Relaxed structures: Ir4Pt

In Ir4Pt, a fraction x of the Pt atoms was replaced by Pd. Every composition used one cell of 10 atoms with 2 of these sites, and the atoms and the lattice relaxed.

Ir4Pt (I4/m), relaxed in r2SCAN (our DFT code):
{"group": "I4/m", "cell": {"a": 6.107, "c": 3.863}, "sites": [["Ir", "8h", 0.0977, 0.6972, 0.5], ["Pt", "2a", 0, 0, 0]]}

Ir4Pt (I4/m), relaxed in AM05 (VASP):
{"group": "I4/m", "cell": {"a": 6.069, "c": 3.84}, "sites": [["Ir", "8h", 0.098, 0.6976, 0.5], ["Pt", "2a", 0, 0, 0]]}

Ir4Pt (I4/m), relaxed in MS-PBEl (VASP):
{"group": "I4/m", "cell": {"a": 6.065, "c": 3.836}, "sites": [["Ir", "8h", 0.0979, 0.6976, 0.5], ["Pt", "2a", 0, 0, 0]]}

Ir4Pt (I4/m), relaxed in r2SCAN+SOC (our DFT code):
{"group": "I4/m", "cell": {"a": 6.111, "c": 3.864}, "sites": [["Ir", "8h", 0.0977, 0.6975, 0.5], ["Pt", "2a", 0, 0, 0]]}

Ir4Pt (I4/m), relaxed in HSE06 (our DFT code):
{"group": "I4/m", "cell": {"a": 6.079, "c": 3.842}, "sites": [["Ir", "8h", 0.0972, 0.6967, 0.5], ["Pt", "2a", 0, 0, 0]]}

Ir4Pt (I4/m), relaxed in LDA (SIESTA):
{"group": "I4/m", "cell": {"a": 6.053, "c": 3.829}, "sites": [["Ir", "8h", 0.098, 0.6978, 0.5], ["Pt", "2a", 0, 0, 0]]}

Ir8PdPt (P4/m), relaxed in PBEsol (our DFT code):
{"group": "P4/m", "cell": {"a": 6.074, "c": 3.842}, "sites": [["Ir", "4j", 0.1969, 0.5974, 0], ["Ir", "4k", 0.0988, 0.3027, 0.5], ["Pd", "1a", 0, 0, 0], ["Pt", "1d", 0.5, 0.5, 0.5]]}

Ir8PdPt (P4/m), relaxed in AM05 (VASP):
{"group": "P4/m", "cell": {"a": 6.061, "c": 3.835}, "sites": [["Ir", "4j", 0.1971, 0.5975, 0], ["Ir", "4k", 0.0989, 0.3025, 0.5], ["Pd", "1a", 0, 0, 0], ["Pt", "1d", 0.5, 0.5, 0.5]]}

Ir8PdPt (P4/m), relaxed in MS-PBEl (VASP):
{"group": "P4/m", "cell": {"a": 6.059, "c": 3.833}, "sites": [["Ir", "4j", 0.1972, 0.5972, 0], ["Ir", "4k", 0.0989, 0.303, 0.5], ["Pd", "1a", 0, 0, 0], ["Pt", "1d", 0.5, 0.5, 0.5]]}

Ir8PdPt (P4/m), relaxed in r2SCAN+SOC (our DFT code):
{"group": "P4/m", "cell": {"a": 6.103, "c": 3.86}, "sites": [["Ir", "4j", 0.1968, 0.5971, 0], ["Ir", "4k", 0.0988, 0.3028, 0.5], ["Pd", "1a", 0, 0, 0], ["Pt", "1d", 0.5, 0.5, 0.5]]}

Ir8PdPt (P4/m), relaxed in HSE06 (our DFT code):
{"group": "P4/m", "cell": {"a": 6.071, "c": 3.839}, "sites": [["Ir", "4j", 0.1956, 0.5965, 0], ["Ir", "4k", 0.0987, 0.304, 0.5], ["Pd", "1a", 0, 0, 0], ["Pt", "1d", 0.5, 0.5, 0.5]]}

Ir8PdPt (P4/m), relaxed in LDA (SIESTA):
{"group": "P4/m", "cell": {"a": 6.04, "c": 3.823}, "sites": [["Ir", "4j", 0.1971, 0.598, 0], ["Ir", "4k", 0.0988, 0.302, 0.5], ["Pd", "1a", 0, 0, 0], ["Pt", "1d", 0.5, 0.5, 0.5]]}

Ir4Pd (I4/m), relaxed in r2SCAN (our DFT code):
{"group": "I4/m", "cell": {"a": 6.089, "c": 3.856}, "sites": [["Ir", "8h", 0.0986, 0.6962, 0.5], ["Pd", "2a", 0, 0, 0]]}

Ir4Pd (I4/m), relaxed in PBEsol (our DFT code):
{"group": "I4/m", "cell": {"a": 6.064, "c": 3.838}, "sites": [["Ir", "8h", 0.0987, 0.6967, 0.5], ["Pd", "2a", 0, 0, 0]]}

Ir4Pd (I4/m), relaxed in MS-PBEl (VASP):
{"group": "I4/m", "cell": {"a": 6.053, "c": 3.828}, "sites": [["Ir", "8h", 0.0986, 0.6965, 0.5], ["Pd", "2a", 0, 0, 0]]}

Ir4Pd (I4/m), relaxed in HSE06 (our DFT code):
{"group": "I4/m", "cell": {"a": 6.058, "c": 3.84}, "sites": [["Ir", "8h", 0.0988, 0.6949, 0.5], ["Pd", "2a", 0, 0, 0]]}
